Crystal record: Pd3Mg2In (P-3m1)

This crystal was built from PdIn (Pm-3m) by replacing 66.7% of the In by Mg in an ordered pattern.

The geometry is from PBEsol (VASP, 450 eV cutoff) under symmetry constraints. Single-point runs followed with the hybrid HSEsol (VASP). Values from the machine-learned potential PET-OMAD-S and LDA (Quantum ESPRESSO) follow a separate relaxation.

Computing times, on virtual CPUs of a shared Intel Xeon server
Method | k-points | One run
PBEsol (VASP) | 10×10×7 | not given
LDA (Quantum ESPRESSO) | 10×10×7 | 95 s on 6 CPUs
r2SCAN (VASP) | 10×10×7 | not given
OFR2 (VASP) | 10×10×7 | not given
HSEsol (VASP) | 8×8×6 | not given
PET-OMAD-S | n/a | under 1 s on 1 CPU
One run is the wall time to compute the 6-atom cell from scratch, at fixed geometry with those k-points, plus any analysis of its bands, orbitals and charges, which differs between methods. HSEsol (VASP) takes its exact exchange from every second k-point along each axis.

PBEsol: This metal's shear constants change too much with the k-mesh or smearing to give. HSEsol tends to make a metal's bands too wide and its moments too large, so a GGA is often nearer to measurement. HSEsol is HSE06's screened hybrid on PBEsol in place of PBE. The density of states is a broadened average over interpolated bands, and can be 20% or more from the value at the Fermi level itself.

data_Pd3Mg2In
_symmetry_space_group_name_H-M 'P-3m1'
_symmetry_Int_Tables_number 164
_cell_length_a 4.504
_cell_length_b 4.504
_cell_length_c 5.497
_cell_angle_alpha 90
_cell_angle_beta 90
_cell_angle_gamma 120
loop_
_atom_site_label
_atom_site_fract_x
_atom_site_fract_y
_atom_site_fract_z
Pd1 0 0 0
Pd2 0.6667 0.3333 0.3287
Mg1 0.3333 0.6667 0.165
In1 0 0 0.5

Method | Formation energy (eV/atom) | Volume per atom (Å³) | Bulk modulus (GPa) | Density of states within 0.4 eV of E_F (states/eV per atom)
PBEsol | −0.685 | 16.09 | 119 | 0.38
HSEsol | n/a | n/a | n/a | 0.30
PET-OMAD-S | −0.683 | 16.07 | 109 | n/a
LDA | −0.721 | 15.49 | n/a | 0.37

It has no band gap in PBEsol. It has none in HSEsol either.

At 0 K, PET-OMAD-S finds no imaginary vibration in a supercell of 48 atoms. Its PBEsol energy of mixing from PdIn and PdMg in the Pm-3m structure is −44 meV/atom.